Computed properties of K4NaLi3S2Se2 (Fmm2)

K4NaLi3S2Se2 was modelled from K2Li2SSe (P4mm) by replacing 25% of the Li by Na in an ordered pattern.

r2SCAN: meta-GGA DFT (our DFT code), gave the structure
HSE06: hybrid DFT (VASP), at the r2SCAN geometry
PBEsol: plane-wave DFT (our DFT code), relaxed for itself

Computing times, on virtual CPUs of a shared AMD EPYC server
Method | k-points | One run
r2SCAN (our DFT code) | 5×5×5 | 1.7 min on 1 CPU
PBEsol (our DFT code) | 5×5×5 | 63 s on 1 CPU
r2SCAN+SOC (our DFT code) | 5×5×5 | 2.1 min on 2 CPUs
HSE06 (VASP) | 3×3×3 | not given
One run is the wall time to compute the 12-atom cell from scratch, at fixed geometry with those k-points, plus any analysis of its bands, orbitals and charges, which differs between methods.

The formation energy's elemental references include the S8 molecule.

data_K4NaLi3S2Se2
_symmetry_space_group_name_H-M 'Fmm2'
_symmetry_Int_Tables_number 42
_cell_length_a 8.976
_cell_length_b 8.98
_cell_length_c 14.353
_cell_angle_alpha 90
_cell_angle_beta 90
_cell_angle_gamma 90
loop_
_atom_site_label
_atom_site_fract_x
_atom_site_fract_y
_atom_site_fract_z
Na1 0 0 0.5866
Li1 0 0 0.0854
Li2 0.25 0.25 0.0848
S1 0.2384 0 0.1798
K1 0 0.2476 0.2507
K2 0.249 0 0.4079
Se1 0 0.2599 0.4822

Property | r2SCAN | HSE06 | PBEsol
Band gap (eV) | 3.26 | 3.64 | 2.63
Formation energy (eV/atom) | −1.377 | n/a | −1.188
Volume per atom (Å³) | 24.10 | n/a | 23.55
Mean static permittivity | 8.4 | n/a | 9.0
Bulk modulus (GPa) | n/a | n/a | 27
Harmonic-mean electron mass (m_e) | 0.317 | n/a | 0.288

In r2SCAN the gap is nearly direct in this ordered cell; the valence edge is mainly Se p and S p.

At 0 K, r2SCAN finds no imaginary vibration at the zone centre. Its r2SCAN energy of mixing from K2Li2SSe and K2Na2SSe in the P4mm structure is +13 meV/atom.